Relaxed structures: FeTi2S2Se2

Films of FeTi2S2Se2 were cut with (001), (010) or (110) faces. Each has the bulk's composition, and bare surfaces. The in-plane lattice was held at the bulk's, and all atoms relaxed.

The (001) surface of FeTi2S2Se2 (C2/m), 10.5 Å film, relaxed in PBEsol (doubtful):
14
Lattice="3.363 0 0 -1.6815 6.2021 0 0 0 22.9493" pbc="T T F"
Se 0 3.009 6.496
Ti 0 4.925 7.905
S 1.682 0.987 8.513
Fe 0 2.517 8.841
S 1.682 4.001 9.198
Ti 0 0.035 10.133
Se 0 2.317 11.213
Se 0 5.282 11.737
Ti 1.682 1.362 12.816
S 1.682 3.598 13.751
Fe 0 5.082 14.108
S 0 0.409 14.437
Ti 0 2.674 15.044
Se 0 4.59 16.453

The (010) surface of FeTi2S2Se2 (C2/m), 8.4 Å film, relaxed in PBEsol (doubtful):
35
Lattice="11.1686 0.0033 0 -0.2106 5.8094 0 0 0 19.7261" pbc="T T F"
Se 6.854 1.249 6.226
Se 4.104 4.564 6.226
S 1.382 0.821 6.454
S 9.576 4.992 6.454
Ti 2.644 2.732 6.878
Ti 8.314 3.08 6.878
Fe 5.479 2.906 7.084
Fe 0 0 8.119
Ti 8.369 0.066 8.147
Ti 2.589 5.746 8.147
Se 9.984 2.034 8.184
Se 0.974 3.779 8.184
S 4.194 1.798 8.277
S 6.764 4.015 8.277
S 1.231 0.794 9.863
Se 6.797 0.999 9.863
Ti 2.597 2.819 9.863
Fe 5.479 2.906 9.863
Ti 8.361 2.993 9.863
Se 4.161 4.813 9.863
S 9.727 5.019 9.863
S 4.194 1.798 11.449
S 6.764 4.015 11.449
Se 9.984 2.034 11.542
Se 0.974 3.779 11.542
Fe 0 0 11.607
Ti 8.369 0.066 11.579
Ti 2.589 5.746 11.579
Fe 5.479 2.906 12.642
Ti 2.644 2.732 12.849
Ti 8.314 3.08 12.849
S 1.382 0.821 13.272
S 9.576 4.992 13.272
Se 6.854 1.249 13.5
Se 4.104 4.564 13.5

The (110) surface of FeTi2S2Se2 (C2/m), 9.7 Å film, relaxed in PBEsol (doubtful):
21
Lattice="5.8132 -0.0017 0 -2.7042 5.8293 0 0 0 21.9138" pbc="T T F"
S 5.004 0.68 6.545
Se 1.308 3.474 6.917
Ti 3.142 1.909 7.25
Fe 2.957 4.822 7.906
Se -0.685 5.814 8.088
Ti 0.125 1.656 8.53
S 4.022 3.101 8.97
S 2.255 5.611 9.756
Ti 3.024 1.134 10.206
Se 1.087 2.771 10.541
Fe 3.11 3.888 10.957
Se -0.681 5.005 11.373
Ti 0.086 0.813 11.707
S 3.964 2.165 12.158
S 2.197 4.675 12.943
Ti 2.985 0.291 13.383
Se 1.091 1.962 13.826
Fe 3.262 2.953 14.008
Ti 5.782 0.037 14.664
Se -0.903 4.303 14.996
S 3.919 1.266 15.368
